Relaxed structures: PbCdS2

In PbCdS2, one Pb atom in 7 was replaced by In, Sb or Bi. All runs used one cell of 28 atoms, in which the atoms and the lattice relaxed.

In substituting for Pb in PbCdS2 (R-3m), 1 in 7, relaxed in PBEsol (VASP):
{"group": "R-3", "cell": {"a": 10.545, "c": 19.46}, "sites": [["Cd", "3a", 0, 0, 0], ["Cd", "18f", 0.0449, 0.8077, 0.6672], ["In", "3b", 0, 0, 0.5], ["Pb", "18f", 0.0489, 0.8091, 0.1661], ["S", "6c", 0, 0, 0.2574], ["S", "18f", 0.0474, 0.8159, 0.4098], ["S", "18f", 0.0493, 0.8091, 0.9261]]}

Sb substituting for Pb in PbCdS2 (R-3m), 1 in 7, relaxed in PBEsol (VASP):
28
Lattice="-5.7633 -1.9957 6.4987 1.1525 5.9897 6.497 -4.6133 3.9945 -6.4964" pbc="T T T"
S -4.423 4 -1.707
Sb -10.188 2.002 0.124
Pb -3.277 2.007 0.097
Pb -6.723 4.004 0.096
Pb -3.269 5.988 0.096
S -2 -0.014 1.788
S -9.105 3.918 1.795
S -2.158 8.101 1.79
S -5.579 1.974 1.9
S -2.09 4.009 1.899
S -5.597 6.014 1.897
Cd -4.435 0.002 3.345
Cd -4.423 4 3.334
Cd -7.881 6.005 3.34
Cd -0.956 5.987 3.343
Cd -7.875 1.996 3.354
Cd -0.957 2.013 3.352
Cd -4.435 7.992 3.355
S -3.249 1.983 4.765
S -6.752 3.993 4.766
S -3.263 6.021 4.766
S -6.717 -0.074 4.86
S 0.253 4.05 4.86
S -6.805 8.023 4.854
Pb -5.58 2.01 6.573
Pb -2.122 3.99 6.573
Pb -5.568 5.998 6.574
S -4.424 4.001 8.372

Bi substituting for Pb in PbCdS2 (R-3m), 1 in 7, relaxed in PBEsol (VASP):
{"group": "R-3", "cell": {"a": 10.575, "c": 19.556}, "sites": [["Bi", "3a", 0, 0, 0], ["Cd", "3b", 0, 0, 0.5], ["Cd", "18f", 0.0486, 0.2385, 0.167], ["Pb", "18f", 0.0461, 0.2365, 0.6662], ["S", "6c", 0, 0, 0.2418], ["S", "18f", 0.0485, 0.2401, 0.4261], ["S", "18f", 0.0489, 0.2325, 0.9104]]}
